Relaxed structures: Ca3GeO

Superlattices of Ca3GeO and Ca3SiO were built with (001) interfaces. Each has n planes of Ge and then n of Si, and n was varied. Each stands free: its atoms and lattice relaxed, so the two kinds of layer share one in-plane lattice. The two pure crystals are given unstrained, in the same structure.

Ca3GeO (Pm-3m), relaxed in PBEsol (our DFT code):
{"group": "Pm-3m", "cell": {"a": 4.67}, "sites": [["Ca", "3c", 0, 0.5, 0.5], ["Ge", "1a", 0, 0, 0], ["O", "1b", 0.5, 0.5, 0.5]]}

Ca3GeO (Pm-3m), relaxed in AM05 (Quantum ESPRESSO):
{"group": "Pm-3m", "cell": {"a": 4.684}, "sites": [["Ca", "3c", 0, 0.5, 0.5], ["Ge", "1a", 0, 0, 0], ["O", "1b", 0.5, 0.5, 0.5]]}

Ca3GeO (Pm-3m), relaxed in r2SCAN+D3(BJ)-ATM (our DFT code):
{"group": "Pm-3m", "cell": {"a": 4.682}, "sites": [["Ca", "3c", 0, 0.5, 0.5], ["Ge", "1a", 0, 0, 0], ["O", "1b", 0.5, 0.5, 0.5]]}

Ca3GeO (Pm-3m), relaxed in MS1 (VASP):
{"group": "Pm-3m", "cell": {"a": 4.759}, "sites": [["Ca", "3c", 0, 0.5, 0.5], ["Ge", "1a", 0, 0, 0], ["O", "1b", 0.5, 0.5, 0.5]]}

Ca3GeO (Pm-3m), relaxed in HSE03 (VASP):
{"group": "Pm-3m", "cell": {"a": 4.727}, "sites": [["Ca", "3c", 0, 0.5, 0.5], ["Ge", "1a", 0, 0, 0], ["O", "1b", 0.5, 0.5, 0.5]]}

Ca6SiGeO2 (P4/mmm), 1 + 1 superlattice, relaxed in HSE06 (our DFT code):
{"group": "P4/mmm", "cell": {"a": 4.71, "c": 9.419}, "sites": [["Ca", "1c", 0.5, 0.5, 0], ["Ca", "1d", 0.5, 0.5, 0.5], ["Ca", "4i", 0, 0.5, 0.2493], ["Ge", "1b", 0, 0, 0.5], ["O", "2h", 0.5, 0.5, 0.2496], ["Si", "1a", 0, 0, 0]]}

Ca6SiGeO2 (P4/mmm), 1 + 1 superlattice, relaxed in PBEsol (our DFT code):
{"group": "P4/mmm", "cell": {"a": 4.663, "c": 9.327}, "sites": [["Ca", "1c", 0.5, 0.5, 0], ["Ca", "1d", 0.5, 0.5, 0.5], ["Ca", "4i", 0, 0.5, 0.2492], ["Ge", "1b", 0, 0, 0.5], ["O", "2h", 0.5, 0.5, 0.2497], ["Si", "1a", 0, 0, 0]]}

Ca6SiGeO2 (P4/mmm), 1 + 1 superlattice, relaxed in r2SCAN (our DFT code):
{"group": "P4/mmm", "cell": {"a": 4.7, "c": 9.4}, "sites": [["Ca", "1c", 0.5, 0.5, 0], ["Ca", "1d", 0.5, 0.5, 0.5], ["Ca", "4i", 0, 0.5, 0.2496], ["Ge", "1b", 0, 0, 0.5], ["O", "2h", 0.5, 0.5, 0.2498], ["Si", "1a", 0, 0, 0]]}

Ca6SiGeO2 (P4/mmm), 1 + 1 superlattice, relaxed in AM05 (Quantum ESPRESSO):
{"group": "P4/mmm", "cell": {"a": 4.678, "c": 9.355}, "sites": [["Ca", "1c", 0.5, 0.5, 0], ["Ca", "1d", 0.5, 0.5, 0.5], ["Ca", "4i", 0, 0.5, 0.2492], ["Ge", "1b", 0, 0, 0.5], ["O", "2h", 0.5, 0.5, 0.2497], ["Si", "1a", 0, 0, 0]]}

Ca6SiGeO2 (P4/mmm), 1 + 1 superlattice, relaxed in r2SCAN+D3(BJ)-ATM (our DFT code):
{"group": "P4/mmm", "cell": {"a": 4.678, "c": 9.356}, "sites": [["Ca", "1c", 0.5, 0.5, 0], ["Ca", "1d", 0.5, 0.5, 0.5], ["Ca", "4i", 0, 0.5, 0.2496], ["Ge", "1b", 0, 0, 0.5], ["O", "2h", 0.5, 0.5, 0.2499], ["Si", "1a", 0, 0, 0]]}

Ca6SiGeO2 (P4/mmm), 1 + 1 superlattice, relaxed in MS1 (VASP):
{"group": "P4/mmm", "cell": {"a": 4.751, "c": 9.487}, "sites": [["Ca", "1c", 0.5, 0.5, 0], ["Ca", "1d", 0.5, 0.5, 0.5], ["Ca", "4i", 0, 0.5, 0.2492], ["Ge", "1b", 0, 0, 0.5], ["O", "2h", 0.5, 0.5, 0.2496], ["Si", "1a", 0, 0, 0]]}

Ca6SiGeO2 (P4/mmm), 1 + 1 superlattice, relaxed in HSE03 (VASP):
{"group": "P4/mmm", "cell": {"a": 4.719, "c": 9.435}, "sites": [["Ca", "1c", 0.5, 0.5, 0], ["Ca", "1d", 0.5, 0.5, 0.5], ["Ca", "4i", 0, 0.5, 0.2492], ["Ge", "1b", 0, 0, 0.5], ["O", "2h", 0.5, 0.5, 0.2496], ["Si", "1a", 0, 0, 0]]}

Ca6SiGeO2 (P4/mmm), 2 + 2 superlattice, relaxed in HSE06 (our DFT code) (doubtful: differences from other cells or methods may come from unequal k-meshes, smearings or other settings):
{"group": "P4/mmm", "cell": {"a": 4.709, "c": 18.845}, "sites": [["Ca", "2e", 0, 0.5, 0.5], ["Ca", "2f", 0, 0.5, 0], ["Ca", "2h", 0.5, 0.5, 0.1248], ["Ca", "2h", 0.5, 0.5, 0.3748], ["Ca", "4i", 0, 0.5, 0.2494], ["Ge", "2g", 0, 0, 0.3747], ["O", "1c", 0.5, 0.5, 0], ["O", "1d", 0.5, 0.5, 0.5], ["O", "2h", 0.5, 0.5, 0.2496], ["Si", "2g", 0, 0, 0.1247]]}

Ca6SiGeO2 (P4/mmm), 2 + 2 superlattice, relaxed in PBEsol (our DFT code) (doubtful: differences from other cells or methods may come from unequal k-meshes, smearings or other settings):
{"group": "P4/mmm", "cell": {"a": 4.661, "c": 18.662}, "sites": [["Ca", "2e", 0, 0.5, 0.5], ["Ca", "2f", 0, 0.5, 0], ["Ca", "2h", 0.5, 0.5, 0.1247], ["Ca", "2h", 0.5, 0.5, 0.3747], ["Ca", "4i", 0, 0.5, 0.2492], ["Ge", "2g", 0, 0, 0.3748], ["O", "1c", 0.5, 0.5, 0], ["O", "1d", 0.5, 0.5, 0.5], ["O", "2h", 0.5, 0.5, 0.2497], ["Si", "2g", 0, 0, 0.1248]]}

Ca6SiGeO2 (P4/mmm), 2 + 2 superlattice, relaxed in r2SCAN (our DFT code) (doubtful: differences from other cells or methods may come from unequal k-meshes, smearings or other settings):
{"group": "P4/mmm", "cell": {"a": 4.7, "c": 18.808}, "sites": [["Ca", "2e", 0, 0.5, 0.5], ["Ca", "2f", 0, 0.5, 0], ["Ca", "2h", 0.5, 0.5, 0.1249], ["Ca", "2h", 0.5, 0.5, 0.3749], ["Ca", "4i", 0, 0.5, 0.2496], ["Ge", "2g", 0, 0, 0.3749], ["O", "1c", 0.5, 0.5, 0], ["O", "1d", 0.5, 0.5, 0.5], ["O", "2h", 0.5, 0.5, 0.2498], ["Si", "2g", 0, 0, 0.1249]]}

Ca6SiGeO2 (P4/mmm), 2 + 2 superlattice, relaxed in AM05 (Quantum ESPRESSO) (doubtful: differences from other cells or methods may come from unequal k-meshes, smearings or other settings):
{"group": "P4/mmm", "cell": {"a": 4.676, "c": 18.715}, "sites": [["Ca", "2e", 0, 0.5, 0.5], ["Ca", "2f", 0, 0.5, 0], ["Ca", "2h", 0.5, 0.5, 0.1247], ["Ca", "2h", 0.5, 0.5, 0.3747], ["Ca", "4i", 0, 0.5, 0.2492], ["Ge", "2g", 0, 0, 0.3748], ["O", "1c", 0.5, 0.5, 0], ["O", "1d", 0.5, 0.5, 0.5], ["O", "2h", 0.5, 0.5, 0.2496], ["Si", "2g", 0, 0, 0.1248]]}

Ca6SiGeO2 (P4/mmm), 2 + 2 superlattice, relaxed in r2SCAN+D3(BJ)-ATM (our DFT code) (doubtful: differences from other cells or methods may come from unequal k-meshes, smearings or other settings):
{"group": "P4/mmm", "cell": {"a": 4.678, "c": 18.72}, "sites": [["Ca", "2e", 0, 0.5, 0.5], ["Ca", "2f", 0, 0.5, 0], ["Ca", "2h", 0.5, 0.5, 0.1249], ["Ca", "2h", 0.5, 0.5, 0.3749], ["Ca", "4i", 0, 0.5, 0.2497], ["Ge", "2g", 0, 0, 0.3749], ["O", "1c", 0.5, 0.5, 0], ["O", "1d", 0.5, 0.5, 0.5], ["O", "2h", 0.5, 0.5, 0.2498], ["Si", "2g", 0, 0, 0.1249]]}

Ca6SiGeO2 (P4/mmm), 2 + 2 superlattice, relaxed in MS1 (VASP) (doubtful: differences from other cells or methods may come from unequal k-meshes, smearings or other settings):
{"group": "P4/mmm", "cell": {"a": 4.75, "c": 18.982}, "sites": [["Ca", "2e", 0, 0.5, 0.5], ["Ca", "2f", 0, 0.5, 0], ["Ca", "2h", 0.5, 0.5, 0.1249], ["Ca", "2h", 0.5, 0.5, 0.3749], ["Ca", "4i", 0, 0.5, 0.2497], ["Ge", "2g", 0, 0, 0.3749], ["O", "1c", 0.5, 0.5, 0], ["O", "1d", 0.5, 0.5, 0.5], ["O", "2h", 0.5, 0.5, 0.2498], ["Si", "2g", 0, 0, 0.1249]]}

Ca6SiGeO2 (P4/mmm), 2 + 2 superlattice, relaxed in HSE03 (VASP):
{"group": "P4/mmm", "cell": {"a": 4.718, "c": 18.869}, "sites": [["Ca", "2e", 0, 0.5, 0.5], ["Ca", "2f", 0, 0.5, 0], ["Ca", "2h", 0.5, 0.5, 0.1247], ["Ca", "2h", 0.5, 0.5, 0.3747], ["Ca", "4i", 0, 0.5, 0.2493], ["Ge", "2g", 0, 0, 0.3747], ["O", "1c", 0.5, 0.5, 0], ["O", "1d", 0.5, 0.5, 0.5], ["O", "2h", 0.5, 0.5, 0.2495], ["Si", "2g", 0, 0, 0.1247]]}

Ca3SiO (Pm-3m), relaxed in HSE06 (our DFT code):
{"group": "Pm-3m", "cell": {"a": 4.702}, "sites": [["Ca", "3c", 0, 0.5, 0.5], ["O", "1b", 0.5, 0.5, 0.5], ["Si", "1a", 0, 0, 0]]}

Ca3SiO (Pm-3m), relaxed in r2SCAN+D3(BJ)-ATM (our DFT code):
{"group": "Pm-3m", "cell": {"a": 4.674}, "sites": [["Ca", "3c", 0, 0.5, 0.5], ["O", "1b", 0.5, 0.5, 0.5], ["Si", "1a", 0, 0, 0]]}

Ca3SiO (Pm-3m), relaxed in MS1 (VASP):
{"group": "Pm-3m", "cell": {"a": 4.743}, "sites": [["Ca", "3c", 0, 0.5, 0.5], ["O", "1b", 0.5, 0.5, 0.5], ["Si", "1a", 0, 0, 0]]}

Ca3SiO (Pm-3m), relaxed in HSE03 (VASP):
{"group": "Pm-3m", "cell": {"a": 4.71}, "sites": [["Ca", "3c", 0, 0.5, 0.5], ["O", "1b", 0.5, 0.5, 0.5], ["Si", "1a", 0, 0, 0]]}
